Co2Ag2Cu3 (I4mm)

This crystal was modelled from Co2Pt2Cu3 (I4mm; itself made from Cu by substitution) by replacing Pt by Ag.

The geometry is from r2SCAN (our DFT code, 500 eV cutoff) under symmetry constraints. Single-point runs followed with the hybrid HSE06 (our DFT code). Values from PBEsol (our DFT code) and the machine-learned potential PET-OMat-S follow a separate relaxation.

Computing times, on virtual CPUs of a shared AMD EPYC server
Method | k-points | One run
r2SCAN (our DFT code) | 13×13×13 | 2.5 min on 4 CPUs
r2SCAN (VASP) | 13×13×13 | not given
PBEsol (our DFT code) | 13×13×13 | 3.5 min on 2 CPUs
r2SCAN+rVV10 (our DFT code) | 13×13×13 | 2.4 min on 2 CPUs
HSE06 (our DFT code) | 11×11×11 | 1.7 min on 16 CPUs
PET-OMat-S | n/a | under 1 s on 1 CPU
PBEsol+DMFT (w2dynamics) | 14×14×14 | not given
One run is the wall time to compute the 7-atom cell from scratch, at fixed geometry with those k-points, plus any analysis of its bands, orbitals and charges, which differs between methods. DMFT's k-points and times are for primitive cells, which can have fewer atoms, and one run covers its bands and all the iterations of its loop.

r2SCAN tends to overstate a metal's moments. HSE06 tends to make a metal's bands too wide and its moments too large, so a GGA is often nearer to measurement. The density of states is a broadened average over interpolated bands, and can be 20% or more from the value at the Fermi level itself. The spins were started parallel, and another order may lie lower.

data_Co2Ag2Cu3
_symmetry_space_group_name_H-M 'I4mm'
_symmetry_Int_Tables_number 107
_cell_length_a 2.664
_cell_length_b 2.664
_cell_length_c 25.95
_cell_angle_alpha 90
_cell_angle_beta 90
_cell_angle_gamma 90
loop_
_atom_site_label
_atom_site_fract_x
_atom_site_fract_y
_atom_site_fract_z
Co1 0 0 0.1468
Co2 0 0 0.4285
Cu1 0 0 0.5835
Cu2 0 0 0.7104
Cu3 0 0 0.2737
Ag1 0 0 0.0067
Ag2 0 0 0.8505

Property | r2SCAN | HSE06 | PBEsol | PET-OMat-S
Formation energy (eV/atom) | 0.234 | n/a | 0.253 | 0.238
Spin moment per atom (μB) | 0.52 | 0.63 | 0.47 | n/a
Volume per atom (Å³) | 13.16 | n/a | 12.69 | 13.33
Bulk modulus (GPa) | n/a | n/a | n/a | 131
Density of states at E_F (states/eV per atom) | 0.50 | 0.31 | 0.88 | n/a

It has no band gap in r2SCAN. It has none in HSE06 either. Dynamical mean-field theory (PBEsol+DMFT in w2dynamics; U = 7.3 eV and J = 0.88 eV on Co d) describes the paramagnet at 600 K. Such results depend on U and J. The paramagnet is a metal whose quasiparticles are damped, so its mass enhancement is rough. It has a mass enhancement of 5.5 and unscreened d moments of up to 1.8 μB.

At 0 K, PET-OMat-S finds no imaginary vibration at the zone centre. In r2SCAN it is unstable against its elements.